Relaxed structures: LiGaO2

A uniaxial stress strained LiGaO2 along [010]. Positive strain is tensile. The atoms and the rest of the lattice relaxed, so that the only stress is the imposed one.

LiGaO2 (Pna21), -0.5% uniaxial strain along [010], relaxed in PBEsol (VASP):
{"group": "Pna2_1", "cell": {"a": 5.41, "b": 6.338, "c": 5.022}, "sites": [["Ga", "4a", 0.0826, 0.1262, 0.0044], ["Li", "4a", 0.0824, 0.6243, 0.0005], ["O", "4a", 0.0707, 0.1141, 0.3744], ["O", "4a", 0.0915, 0.6366, 0.3939]]}

LiGaO2 (Pna21), -1% uniaxial strain along [010], relaxed in PBEsol (VASP):
{"group": "Pna2_1", "cell": {"a": 5.42, "b": 6.306, "c": 5.028}, "sites": [["Ga", "4a", 0.0828, 0.1262, 0.0046], ["Li", "4a", 0.0828, 0.6242, 0.0008], ["O", "4a", 0.0714, 0.1145, 0.3742], ["O", "4a", 0.0921, 0.6362, 0.3936]]}

LiGaO2 (Pna21), -1.5% uniaxial strain along [010], relaxed in PBEsol (VASP):
{"group": "Pna2_1", "cell": {"a": 5.429, "b": 6.274, "c": 5.033}, "sites": [["Ga", "4a", 0.083, 0.1262, 0.0049], ["Li", "4a", 0.0832, 0.6242, 0.0011], ["O", "4a", 0.072, 0.1148, 0.374], ["O", "4a", 0.0927, 0.6359, 0.3933]]}

LiGaO2 (Pna21), -1.5% uniaxial strain along [010], other dimensions held, relaxed in PBEsol (VASP):
{"group": "Pna2_1", "cell": {"a": 5.401, "b": 6.274, "c": 5.016}, "sites": [["Ga", "4a", 0.0835, 0.1261, 0.0048], ["Li", "4a", 0.0828, 0.6243, 0.001], ["O", "4a", 0.0721, 0.1151, 0.3747], ["O", "4a", 0.0911, 0.6354, 0.3927]]}
